Relaxed structures: Au3Cu

In Au3Cu, every Au atom was replaced by Ni or Ag. Each began in the structure of Au3Cu, and the atoms and the lattice relaxed within its symmetry.

Au3Cu (Pmmn), relaxed in HSE06:
{"group": "Pmmn", "origin": 2, "cell": {"a": 4.695, "b": 5.616, "c": 4.96}, "sites": [["Au", "2b", 0.25, 0.75, 0.1574], ["Au", "4e", 0.25, 0.0007, 0.6669], ["Cu", "2a", 0.25, 0.25, 0.1655]]}

Au3Cu (Pmmn), relaxed in HISS:
{"group": "Pmmn", "origin": 2, "cell": {"a": 4.69, "b": 5.611, "c": 4.957}, "sites": [["Au", "2b", 0.25, 0.75, 0.1579], ["Au", "4e", 0.25, 0.0006, 0.6669], ["Cu", "2a", 0.25, 0.25, 0.1653]]}

Ni3Cu (Pmmn), spin-polarized, relaxed in r2SCAN:
{"group": "Pmmn", "origin": 2, "cell": {"a": 4.075, "b": 4.955, "c": 4.254}, "sites": [["Cu", "2a", 0.25, 0.25, 0.1686], ["Ni", "2b", 0.25, 0.75, 0.1688], ["Ni", "4e", 0.25, 0.5007, 0.6675]]}

Ni3Cu (Pmmn), spin-polarized, relaxed in HISS (doubtful):
{"group": "Pmmn", "origin": 2, "cell": {"a": 4.135, "b": 5.231, "c": 4.481}, "sites": [["Cu", "2a", 0.25, 0.25, 0.1873], ["Ni", "2b", 0.25, 0.75, 0.1681], ["Ni", "4e", 0.25, 0.0038, 0.6762]]}

Ag3Cu (Pmmn), relaxed in PBEsol:
{"group": "Pmmn", "origin": 2, "cell": {"a": 4.562, "b": 5.618, "c": 4.816}, "sites": [["Ag", "2b", 0.25, 0.75, 0.1571], ["Ag", "4e", 0.25, 0.001, 0.6681], ["Cu", "2a", 0.25, 0.25, 0.1692]]}

Ag3Cu (Pmmn), relaxed in HSE06:
{"group": "Pmmn", "origin": 2, "cell": {"a": 4.644, "b": 5.73, "c": 4.939}, "sites": [["Ag", "2b", 0.25, 0.75, 0.1568], ["Ag", "4e", 0.25, 0.0006, 0.6678], ["Cu", "2a", 0.25, 0.25, 0.1687]]}

Ag3Cu (Pmmn), relaxed in HISS:
{"group": "Pmmn", "origin": 2, "cell": {"a": 4.645, "b": 5.732, "c": 4.942}, "sites": [["Ag", "2b", 0.25, 0.75, 0.1567], ["Ag", "4e", 0.25, 0.0006, 0.6676], ["Cu", "2a", 0.25, 0.25, 0.1685]]}
